Relaxed structures: CuGaS2

Films of CuGaS2 with (110) faces were cut to different thicknesses. Each has the bulk's composition, and bare surfaces. The in-plane lattice was held at the bulk's, and all atoms relaxed.

The (110) surface of CuGaS2 (I-42d), 5.6 Å film, relaxed in PBEsol (GPAW):
12
Lattice="6.4752 0.0001 0 -2.1212 6.1179 0 0 0 16.8021" pbc="T T F"
S 1.039 3.82 6.247
S 5.392 0.779 6.479
Cu -0.815 2.955 7.064
Ga 1.332 5.853 7.067
Ga 6.433 0.03 8.401
S 2.061 0.988 8.398
Cu 1.712 3.39 8.401
S 4.095 3.847 8.404
Ga -0.74 2.942 9.735
Cu 1.295 5.92 9.739
S 5.384 0.768 10.323
S 1.085 3.885 10.555

The (110) surface of CuGaS2 (I-42d), 7.5 Å film, relaxed in PBEsol (GPAW):
16
Lattice="6.4752 0.0001 0 -2.1212 6.1179 0 0 0 18.6795" pbc="T T F"
S 1.041 3.805 6.195
S 5.376 0.767 6.48
Cu -0.784 2.919 7.016
Ga 1.327 5.808 7.064
Cu 1.982 3.279 8.2
Ga 6.435 0.056 8.386
S 4.229 3.856 8.398
S 2.108 0.922 8.463
S 1.047 3.981 10.217
S 5.29 0.798 10.282
Ga 5.374 3.115 10.294
Cu 3.043 0.22 10.479
Ga 2.388 2.749 11.615
Cu -1.845 5.978 11.663
S 4.315 3.826 12.2
S 2.102 0.746 12.484

The (110) surface of CuGaS2 (I-42d), 9.4 Å film, relaxed in r2SCAN (VASP) (doubtful):
20
Lattice="6.4627 0.0178 0 -2.1003 6.1119 0 0 0 20.5569" pbc="T T F"
S 1.066 3.816 6.173
S 5.375 0.763 6.533
Cu -0.764 2.932 7.004
Ga 1.357 5.789 7.024
Cu 1.994 3.251 8.179
Ga -0.014 0.055 8.413
S 2.123 0.882 8.396
S 4.243 3.888 8.413
S 1.054 3.845 10.238
Cu 3.177 0.047 10.278
S 5.356 0.827 10.319
Ga 5.338 3.127 10.278
Ga 2.125 3.06 12.144
S 4.26 3.912 12.144
S 2.044 0.77 12.161
Cu 6.225 0.134 12.378
Ga 1.519 6.016 13.532
Cu -0.84 2.827 13.553
S 1.121 3.848 14.024
S 5.387 0.825 14.384

The (110) surface of CuGaS2 (I-42d), 9.4 Å film, relaxed in PBEsol (GPAW):
20
Lattice="6.4752 0.0001 0 -2.1212 6.1179 0 0 0 20.5569" pbc="T T F"
S 1.053 3.787 6.174
S 5.4 0.769 6.528
Cu -0.765 2.931 7.042
Ga 1.356 5.779 7.062
Cu 1.983 3.25 8.177
Ga -0.011 0.062 8.43
S 2.137 0.91 8.43
S 4.217 3.865 8.394
S 1.054 3.862 10.206
Cu 3.187 0.036 10.278
Ga 5.334 3.116 10.278
S 5.349 0.798 10.351
S 2.017 0.742 12.127
Ga 2.115 3.05 12.127
S 4.261 3.927 12.163
Cu 6.231 0.121 12.38
Cu -0.843 2.822 13.515
Ga 1.515 6.003 13.495
S 1.099 3.823 14.029
S 5.42 0.823 14.383

The (110) surface of CuGaS2 (I-42d), 11.3 Å film, relaxed in r2SCAN (VASP) (doubtful):
24
Lattice="6.4627 0.0178 0 -2.1003 6.1119 0 0 0 22.4343" pbc="T T F"
S 1.052 3.811 6.176
S 5.389 0.755 6.521
Cu -0.775 2.926 7.021
Ga 1.37 5.786 7.014
Cu 2.003 3.247 8.167
Ga 0.006 0.046 8.396
S 2.136 0.883 8.378
S 4.245 3.877 8.448
Cu 3.221 0.051 10.232
S 1.044 3.853 10.227
S 5.385 0.806 10.3
Ga 5.341 3.102 10.318
S 2.154 0.797 12.134
Ga 2.109 3.093 12.116
Cu -0.011 0.042 12.202
S 4.275 3.862 12.207
Ga 3.237 0.055 14.038
S 1.014 3.868 13.986
S 5.367 0.892 14.056
Cu 5.234 3.256 14.268
Cu 2.456 2.935 15.413
Ga -1.861 5.777 15.42
S 2.157 0.746 15.913
S 4.283 3.82 16.258

The (110) surface of CuGaS2 (I-42d), 11.3 Å film, relaxed in PBEsol (GPAW):
24
Lattice="6.4752 0.0001 0 -2.1212 6.1179 0 0 0 22.4343" pbc="T T F"
S 1.043 3.782 6.186
S 5.412 0.758 6.514
Cu -0.771 2.917 7.061
Ga 1.37 5.775 7.064
Cu 1.99 3.252 8.179
Ga 0.009 0.05 8.41
S 2.146 0.916 8.412
S 4.222 3.85 8.43
Cu 3.223 0.038 10.225
S 1.039 3.868 10.205
S 5.378 0.769 10.329
Ga 5.333 3.084 10.318
S 2.14 0.769 12.105
Ga 2.095 3.084 12.116
Cu 6.461 0.038 12.209
S 4.276 3.868 12.23
Ga 3.247 0.05 14.025
S 5.384 0.916 14.022
S 0.985 3.85 14.004
Cu 5.228 3.252 14.255
Cu 2.467 2.917 15.373
Ga -1.867 5.775 15.37
S 2.174 0.758 15.92
S 4.28 3.782 16.248
